Computed properties of Th2N2BrCl (P21/m)

This crystal was built from ThNBr (P4/nmm) by making a 2 + 2 superlattice of Br and Cl (100) planes (on the ordered crystal's own axes).

How was it computed?
Structure relaxed by r2SCAN in our DFT code. Also run on that structure: the hybrid HSE06 (VASP). Relaxed separately: PBEsol (our DFT code).

Computing times, on virtual CPUs of a shared Intel Xeon (Granite Rapids) server
Method | k-points | One run
r2SCAN (our DFT code) | 7×4×3 | 2.8 min on 1 CPU
PBEsol (our DFT code) | 7×4×3 | 78 s on 1 CPU
r2SCAN+SOC (our DFT code) | 7×4×3 | 2 min on 8 CPUs
HSE06 (VASP) | 4×2×2 | not given
One run is the wall time to compute the 12-atom cell from scratch, at fixed geometry with those k-points, plus any analysis of its bands, orbitals and charges, which differs between methods.

Spin-orbit coupling is left out of the properties listed below, though the crystal holds Th. The formation energy's elemental references include the Br2 molecule.

Where are the atoms?
The crystal is monoclinic (P21/m). Its primitive cell in extended XYZ format, in Å:
12
Lattice="4.0929 0 0 0 7.3611 0.0194 0 0.0205 8.1929" pbc="T T T"
N 0 7.355 0.023
N 0 0.016 4.093
N 2.046 7.361 2.071
N 2.046 0.022 6.141
Cl 0 2.671 2.11
Cl 2.046 4.705 4.054
Br 0 2.796 6.096
Br 2.046 4.581 0.069
Th 2.046 1.138 0.015
Th 2.046 1.175 4.072
Th 0 6.201 2.092
Th 0 6.239 6.15

What does the calculation predict?
Band gap (eV): r2SCAN gives 2.91, HSE06 gives 3.71, PBEsol gives 2.31
Formation energy (eV/atom): r2SCAN gives −2.367, PBEsol gives −2.153
Volume per atom (Å³): r2SCAN gives 20.57, PBEsol gives 19.64
Mean static permittivity: PBEsol gives 22.2
Bulk modulus (GPa): r2SCAN gives 66, PBEsol gives 79
Harmonic-mean electron mass (m_e): r2SCAN gives 0.710, PBEsol gives 0.635

In r2SCAN the gap is indirect; the valence edge is mainly N p; the conduction edge is mainly Th f and Th d.

What is known of its stability?
At 0 K, PBEsol finds no imaginary vibration at the zone centre.